Relaxed structures: AlBNP

Films of AlBNP with (11-20) faces were cut to different thicknesses. Each has the bulk's composition, and bare surfaces. Indices refer to the conventional cell of the ordered crystal (P3m1). The in-plane lattice was held at the bulk's, and all atoms relaxed.

The (11-20) surface of AlBNP (P3m1), 11.1 Å film, relaxed in PBE:
28
Lattice="5.3332 0 0 0 5.4987 0 0 0 22.5241" pbc="T T F"
P 2.256 2.654 6.24
Al 5.283 2.867 6.698
N 4.426 4.484 6.694
B 3.019 4.355 6.778
P 2.119 0.034 8.047
B 2.908 1.861 8.018
Al 5.053 0.03 8.103
N 4.498 1.846 8.099
P 2.126 2.772 9.637
Al 5.038 2.789 9.692
B 2.883 4.613 9.675
N 4.474 4.616 9.701
P 2.114 0.034 11.262
Al 5.039 0.039 11.262
B 2.87 1.87 11.262
N 4.473 1.867 11.262
Al 5.038 2.789 12.832
B 2.883 4.613 12.85
N 4.474 4.616 12.823
P 2.126 2.772 12.887
Al 5.053 0.03 14.421
N 4.498 1.846 14.425
P 2.119 0.034 14.477
B 2.908 1.861 14.506
B 3.019 4.355 15.746
Al 5.283 2.867 15.826
N 4.426 4.484 15.83
P 2.256 2.654 16.284
